Relaxed structures: BiSb3Te6

Sheets with different numbers of (001) layers were taken from layered BiSb3Te6, stacked as in the bulk. Indices refer to the conventional cell of the ordered crystal (P1). On the hexagonal axes of the simpler crystal in which Sb and Bi aren't told apart, (001) is of the type {0001}. Each sheet stands free in vacuum, and its atoms and in-plane lattice relaxed.

BiSb3Te6 (Cm), relaxed in PBE+D3(BJ):
{"group": "Cm", "cell": {"a": 20.116, "b": 4.303, "c": 7.456, "beta": 97.15}, "sites": [["Bi", "2a", 0.0979, 0.5, 0.2001], ["Sb", "2a", 0.0999, 0, 0.699], ["Sb", "2a", 0.3992, 0, 0.8001], ["Sb", "2a", 0.4024, 0.5, 0.3003], ["Te", "2a", 0.1857, 0.5, 0.889], ["Te", "2a", 0.1865, 0, 0.4029], ["Te", "2a", 0.3156, 0, 0.1066], ["Te", "2a", 0.3161, 0.5, 0.6031], ["Te", "2a", 0.4977, 0.5, 0.9952], ["Te", "2a", 0.499, 0, 0.5038]]}

A sheet of BiSb3Te6 (Cm), 1 layer, relaxed in PBE+D3(BJ):
10
Lattice="7.3984 0.0123 0 -0.0072 4.2666 0 0 0 20.4019" pbc="T T F"
Te 4.915 0.008 6.464
Te 1.244 2.135 6.488
Sb 6.166 2.144 8.136
Sb 2.464 0.004 8.217
Te 7.371 0.012 10.129
Te 3.726 2.14 10.16
Sb 4.917 0.008 12.189
Bi 1.237 2.135 12.161
Te 2.534 0.004 13.934
Te 6.1 2.144 13.904

A sheet of BiSb3Te6 (Cm), 2 layers, relaxed in PBE+D3(BJ):
20
Lattice="7.4245 0.0121 0 -0.0074 4.2806 0 0 0 30.4822" pbc="T T F"
Te 4.945 0.021 6.478
Te 1.268 2.155 6.507
Sb 6.198 2.163 8.139
Sb 2.487 0.017 8.229
Te 7.409 0.025 10.128
Te 3.763 2.16 10.166
Bi 1.256 2.156 12.139
Sb 4.956 0.021 12.191
Te 2.544 0.018 13.925
Te 6.157 2.164 13.909
Te 0.037 0.015 16.554
Te 3.722 2.161 16.564
Sb 4.983 0.023 18.238
Sb 1.259 2.158 18.295
Te 2.527 0.019 20.233
Te 6.189 2.166 20.213
Bi 0.04 0.016 22.242
Sb 3.728 2.162 22.255
Te 4.913 0.024 23.966
Te 1.337 2.158 24
